Relaxed structures: YGaAl2N4

In YGaAl2N4, one Al atom in 8 was replaced by Zn, Cd or Pb. All runs used one cell of 32 atoms, in which the atoms and the lattice relaxed.

Zn substituting for Al in YGaAl2N4 (P-42m), 1 in 8, spin-polarized, relaxed in PBEsol (VASP):
{"group": "I222", "cell": {"a": 9.15, "b": 9.277, "c": 9.38}, "sites": [["Al", "2a", 0, 0, 0], ["Al", "2c", 0, 0, 0.5], ["Al", "2d", 0, 0.5, 0], ["Al", "8k", 0.2478, 0.0009, 0.7437], ["Ga", "8k", 0.0006, 0.2486, 0.2433], ["N", "8k", 0.1132, 0.1113, 0.3672], ["N", "8k", 0.1179, 0.1079, 0.8676], ["N", "8k", 0.1197, 0.3861, 0.6503], ["N", "8k", 0.1203, 0.3859, 0.1274], ["Y", "8k", 0.242, 0.257, 0.4997], ["Zn", "2b", 0, 0.5, 0.5]]}

Cd substituting for Al in YGaAl2N4 (P-42m), 1 in 8, spin-polarized, relaxed in PBEsol (VASP):
{"group": "I222", "cell": {"a": 9.225, "b": 9.334, "c": 9.409}, "sites": [["Al", "2a", 0, 0, 0], ["Al", "2c", 0, 0, 0.5], ["Al", "2d", 0, 0.5, 0], ["Al", "8k", 0.2452, 0.0001, 0.2581], ["Cd", "2b", 0, 0.5, 0.5], ["Ga", "8k", 0.0003, 0.245, 0.2416], ["N", "8k", 0.1114, 0.1114, 0.3687], ["N", "8k", 0.1184, 0.1054, 0.8687], ["N", "8k", 0.1196, 0.3866, 0.1283], ["N", "8k", 0.1298, 0.3748, 0.6606], ["Y", "8k", 0.2449, 0.2547, 0.4989]]}

Pb substituting for Al in YGaAl2N4 (P-42m), 1 in 8, spin-polarized, relaxed in PBEsol (VASP):
{"group": "I222", "cell": {"a": 9.308, "b": 9.344, "c": 9.451}, "sites": [["Al", "2b", 0, 0.5, 0.5], ["Al", "2c", 0, 0, 0.5], ["Al", "2d", 0, 0.5, 0], ["Al", "8k", 0.2429, 0.2423, 0.5009], ["Ga", "8k", 0.0001, 0.2571, 0.7415], ["N", "8k", 0.1113, 0.1299, 0.6116], ["N", "8k", 0.1174, 0.3682, 0.8888], ["N", "8k", 0.118, 0.3691, 0.3954], ["N", "8k", 0.1367, 0.1615, 0.133], ["Pb", "2a", 0, 0, 0], ["Y", "8k", 0.2479, 0.4969, 0.2486]]}
